Relaxed structures: HfNb2Ti3C6

One point defect at a time was put into HfNb2Ti3C6: C vacancy (site 2 of 2); Ti vacancy (site 1 of 2); Ti-on-Nb antisite. The perfect cell has 36 atoms. Its lattice was held, and the atoms relaxed.

A neutral C vacancy (site 2 of 2) in HfNb2Ti3C6 (C2/m), 36-atom cell, relaxed in r2SCAN:
35
Lattice="0.9069 -4.7096 5.1041 0.9069 4.7096 5.1041 -7.2568 0 5.1045" pbc="T T T"
Ti -1 0 2.617
C 0.007 -1.598 3.787
C -2.714 0 3.797
C 0.007 1.598 3.787
Nb 0.861 -3.073 5.044
Nb 0.861 3.073 5.044
Nb -1.815 -1.579 5.134
Hf -4.501 0 5.065
Nb -1.815 1.579 5.134
C -0.887 -3.136 6.424
C -3.625 -1.579 6.422
C -0.925 0 6.423
C -3.625 1.579 6.422
C -0.887 3.136 6.424
Ti -2.717 -3.133 7.646
Ti 0.003 -1.575 7.645
Ti 0.003 1.575 7.645
Ti -2.717 3.133 7.646
Ti -5.377 -1.648 7.698
Ti -2.737 0 7.658
Ti -5.377 1.648 7.698
C -4.554 -3.113 8.883
C -1.825 -1.583 8.9
C -4.521 0 8.875
C 0.931 0 8.904
C -1.825 1.583 8.9
C -4.554 3.113 8.883
Nb -3.63 -1.572 10.221
Hf -6.344 0 10.192
Hf -0.897 0 10.211
Nb -3.63 1.572 10.221
C -5.432 -1.599 11.516
C -2.743 0 11.512
C -5.432 1.599 11.516
Ti -4.543 0 12.762

A neutral C vacancy (site 2 of 2) in HfNb2Ti3C6 (C2/m), 36-atom cell, relaxed in PBEsol:
35
Lattice="0.9004 -4.6758 5.0646 0.9004 4.6758 5.0646 -7.2025 0 5.0645" pbc="T T T"
Ti -0.985 0 2.591
C 0.007 -1.587 3.754
C -2.694 0 3.765
C 0.007 1.587 3.754
Nb 0.859 -3.054 5.008
Hf -4.472 0 5.032
Nb 0.859 3.054 5.008
Nb -1.803 -1.566 5.09
Nb -1.803 1.566 5.09
C -0.88 -3.113 6.377
C -3.597 -1.569 6.377
C -0.918 0 6.377
C -3.597 1.569 6.377
C -0.88 3.113 6.377
Ti -2.697 -3.114 7.589
Ti -5.34 -1.631 7.635
Ti 0.003 -1.563 7.586
Ti -2.715 0 7.598
Ti -5.34 1.631 7.635
Ti 0.003 1.563 7.586
Ti -2.697 3.114 7.589
C -4.52 -3.09 8.811
C -1.811 -1.573 8.826
C -4.487 0 8.802
C 0.925 0 8.832
C -1.811 1.573 8.826
C -4.52 3.09 8.811
Nb -3.603 -1.562 10.141
Hf -6.297 0 10.114
Hf -0.89 0 10.132
Nb -3.603 1.562 10.141
C -5.392 -1.588 11.431
C -2.721 0 11.429
C -5.392 1.588 11.431
Ti -4.508 0 12.664

A neutral Ti vacancy (site 1 of 2) in HfNb2Ti3C6 (C2/m), 36-atom cell, relaxed in r2SCAN:
35
Lattice="0.9069 -4.7096 5.1041 0.9069 4.7096 5.1041 -7.2568 0 5.1045" pbc="T T T"
Ti -0.893 -0.008 2.518
C -0.01 -1.575 3.765
C -2.713 -0.002 3.812
C -0.093 1.609 3.815
Nb -1.814 -1.549 5.104
Nb -1.814 1.575 5.104
Hf -4.544 0.033 5.179
C -0.894 -3.126 6.417
C -3.619 -1.575 6.443
C -6.438 -0.057 6.369
C -0.916 -0.002 6.396
C -3.535 1.609 6.394
C -0.9 3.121 6.418
Ti 0.022 -1.577 7.637
Ti 0.008 1.57 7.642
Ti -2.73 -3.14 7.671
Ti -5.443 -1.551 7.656
Ti -2.736 -0.008 7.69
Ti -2.744 3.132 7.675
C -4.551 -3.125 8.918
C -1.822 -1.588 8.895
C -4.447 -0.057 8.944
C 0.931 -0.008 8.875
C -1.828 1.584 8.895
C -4.512 3.163 8.95
Hf -6.342 0.033 10.134
Nb -6.327 3.111 10.125
Hf -0.908 -0.004 10.208
Nb -3.658 1.57 10.164
Nb -6.321 -3.139 10.253
Nb -3.652 -1.598 10.292
C -5.467 -1.546 11.467
C -2.746 -0.008 11.542
C -5.428 1.585 11.499
Ti -4.536 -0.016 12.761

A neutral Ti vacancy (site 1 of 2) in HfNb2Ti3C6 (C2/m), 36-atom cell, relaxed in PBEsol:
35
Lattice="0.9004 -4.6758 5.0646 0.9004 4.6758 5.0646 -7.2025 0 5.0645" pbc="T T T"
Ti -0.892 -0.009 2.503
C -0.01 -1.567 3.737
C -2.692 -0.001 3.775
C -0.084 1.594 3.776
Nb -1.801 -1.544 5.065
Hf -4.509 0.03 5.13
Nb -1.801 1.562 5.065
C -6.383 -0.051 6.332
C -0.889 -3.103 6.373
C -3.591 -1.567 6.392
C -0.909 -0.001 6.354
C -3.517 1.594 6.353
C -0.891 3.099 6.371
Ti -2.708 -3.12 7.608
Ti 0.016 -1.559 7.579
Ti -5.402 -1.541 7.597
Ti -2.709 -0.009 7.626
Ti 0.008 1.556 7.586
Ti -2.717 3.117 7.615
C -4.516 -3.102 8.841
C -1.81 -1.577 8.823
C 0.924 -0.005 8.807
C -1.812 1.573 8.821
C -4.421 -0.051 8.862
C -4.482 3.135 8.863
Hf -6.294 0.03 10.064
Hf -0.9 -0.003 10.129
Nb -3.625 1.559 10.091
Nb -6.284 3.091 10.058
Nb -6.278 -3.116 10.167
Nb -3.619 -1.585 10.201
C -5.421 -1.541 11.395
C -5.388 1.574 11.417
C -2.724 -0.005 11.451
Ti -4.501 -0.012 12.661

A neutral Ti-on-Nb antisite in HfNb2Ti3C6 (C2/m), 36-atom cell, relaxed in r2SCAN:
36
Lattice="0.9069 -4.7096 5.1041 0.9069 4.7096 5.1041 -7.2568 0 5.1045" pbc="T T T"
Ti -0.907 -0.004 2.552
C -0.011 -1.587 3.79
C -2.703 -0.002 3.793
C -0.009 1.586 3.79
Nb -1.828 -1.575 5.109
Hf -4.536 -0.011 5.104
Nb -1.815 1.568 5.111
C -0.899 -3.124 6.419
C -3.623 -1.601 6.408
C -6.368 -0.002 6.415
C -0.927 0.002 6.416
C -3.618 1.586 6.421
C -0.896 3.122 6.419
Ti -5.437 -1.576 7.644
Ti -2.733 -3.141 7.651
Ti 0 -1.566 7.656
Ti -2.725 0.008 7.669
Ti -5.431 1.569 7.662
Ti 0 1.571 7.656
Ti -2.728 3.133 7.668
C -4.546 -3.124 8.892
C -1.825 -1.584 8.895
C -4.504 0.01 8.907
C 0.927 0.002 8.896
C -1.839 1.59 8.904
C -4.541 3.109 8.905
Nb -6.349 -3.141 10.202
Nb -3.629 -1.554 10.208
Hf -6.34 0.005 10.205
Hf -0.917 0.005 10.212
Ti -3.629 1.57 10.208
Nb -6.337 3.134 10.203
C -5.432 -1.584 11.522
C -2.754 0.01 11.51
C -5.419 1.59 11.513
Ti -4.533 0.008 12.748

A neutral Ti-on-Nb antisite in HfNb2Ti3C6 (C2/m), 36-atom cell, relaxed in PBEsol:
36
Lattice="0.9004 -4.6758 5.0646 0.9004 4.6758 5.0646 -7.2025 0 5.0645" pbc="T T T"
Ti -0.9 -0.003 2.532
C -0.011 -1.576 3.756
C -2.683 -0.001 3.759
C -0.009 1.575 3.756
Nb -1.812 -1.564 5.069
Hf -4.502 -0.01 5.065
Nb -1.802 1.558 5.07
C -0.891 -3.101 6.373
C -3.597 -1.591 6.362
C -6.32 -0.001 6.37
C -0.92 0.001 6.37
C -3.591 1.575 6.374
C -0.889 3.1 6.373
Ti -2.711 -3.12 7.592
Ti -5.396 -1.562 7.587
Ti 0 -1.553 7.597
Ti -2.704 0.006 7.607
Ti -5.392 1.556 7.602
Ti 0 1.557 7.597
Ti -2.707 3.114 7.606
C -4.511 -3.101 8.82
C -1.812 -1.574 8.821
C -4.469 0.011 8.835
C 0.921 0.001 8.824
C -1.827 1.578 8.831
C -4.506 3.085 8.832
Nb -6.301 -3.118 10.124
Nb -3.601 -1.546 10.129
Hf -6.293 0.005 10.126
Hf -0.909 0.005 10.132
Ti -3.601 1.559 10.129
Nb -6.291 3.112 10.125
C -5.391 -1.574 11.437
C -2.733 0.011 11.423
C -5.376 1.578 11.427
Ti -4.498 0.006 12.651
